Relaxed structures: HfW2S3Se3

Biaxial strain was applied to a sheet of HfW2S3Se3 in its plane. Positive strain is tensile. Only the atoms relaxed in the strained cells.

A sheet of HfW2S3Se3, +0.5% biaxial strain in its plane, relaxed in PBEsol:
9
Lattice="8.8416 0.0121 0 -0.6298 3.2651 0 0 0 16.4789" pbc="T T F"
Se 0.664 1.821 6.502
Se 4.08 0.787 6.583
S 6.532 2.953 6.72
W 4.762 2.612 8.244
Hf 1.99 0.384 8.261
W 7.644 1.474 8.26
S 4.06 0.783 9.697
S 0.688 1.826 9.79
Se 6.522 2.951 9.994

A sheet of HfW2S3Se3, +1% biaxial strain in its plane, relaxed in PBEsol:
9
Lattice="8.8856 0.0121 0 -0.6329 3.2813 0 0 0 16.4789" pbc="T T F"
Se 0.665 1.83 6.51
Se 4.103 0.791 6.586
S 6.564 2.968 6.726
W 4.786 2.625 8.243
Hf 2.003 0.386 8.263
W 7.68 1.481 8.26
S 4.084 0.788 9.693
S 0.687 1.834 9.784
Se 6.554 2.966 9.988

A sheet of HfW2S3Se3, +1.5% biaxial strain in its plane, relaxed in PBEsol:
9
Lattice="8.9296 0.0122 0 -0.636 3.2976 0 0 0 16.4789" pbc="T T F"
Se 0.667 1.839 6.518
Se 4.126 0.796 6.589
S 6.597 2.982 6.732
W 4.81 2.638 8.242
Hf 2.015 0.389 8.265
W 7.717 1.488 8.26
S 4.108 0.792 9.688
S 0.686 1.842 9.777
Se 6.586 2.98 9.982
